Crystal record: Lu2AlNbO7 (Cm)

The starting structure is that of Lu2Si2O7 (C2/m), with Si replaced by equal parts of Al and Nb in one ordered arrangement.

Method
We optimised the atoms and lattice with plane-wave r2SCAN in VASP, keeping the symmetry. We then ran the hybrid HSE06@PBE (GPAW) on the result. For comparison we relaxed it with PBEsol (VASP) and the machine-learned potential MACE-MPA-0.

Computing times, on virtual CPUs of a shared Intel Xeon server
Method | k-points | One run
r2SCAN (VASP) | 5×5×5 | not given
PBEsol (VASP) | 5×5×5 | not given
LAK (VASP) | 5×5×5 | not given
HSE06@PBE (GPAW) | 3×3×3 | 5.8 min on 4 CPUs
MACE-MPA-0 | n/a | under 1 s on 1 CPU
One run is the wall time to compute the 11-atom cell from scratch, at fixed geometry with those k-points, plus any analysis of its bands, orbitals and charges, which differs between methods.

Structure
The crystal is monoclinic (Cm). Its primitive cell in POSCAR format:
Lu2AlNbO7
1.0
-5.6686 -0.0127 0.0013
1.7608 -5.3882 0.0013
0.5744 0.7939 5.1031
O Al Nb Lu
7 1 1 2
Direct
0.3912 0.0708 0.2114
0.9311 0.587 0.7905
0.587 0.9311 0.7905
0.0708 0.3912 0.2114
0.0086 0.0086 0.5307
0.4328 0.4328 0.6998
0.6016 0.6016 0.2495
0.2388 0.2388 0.4056
0.7485 0.7485 0.5963
0.3027 0.6867 0.0071
0.6867 0.3027 0.0071

Lu has 6 O at 2.15 to 2.36 Å; Nb has 5 O at 1.83 to 2.27 Å; Al has 4 O at 1.78 to 1.81 Å.

Properties
Property | r2SCAN | HSE06@PBE | PBEsol | MACE-MPA-0
Band gap (eV) | 4.50 | 6.23 | 4.11 | n/a
Formation energy (eV/atom) | −3.480 | n/a | −3.242 | −3.374
Volume per atom (Å³) | 14.18 | n/a | 14.08 | 14.39
Bulk modulus (GPa) | n/a | n/a | 127 | 120
Shear modulus (GPa) | n/a | n/a | 46 | 48
Debye temperature from elasticity (K) | n/a | n/a | 376 | 385

In r2SCAN the valence edge is mainly O p; the conduction edge is mainly Nb d.

Stability
At 0 K, PBEsol finds no imaginary vibration at the zone centre.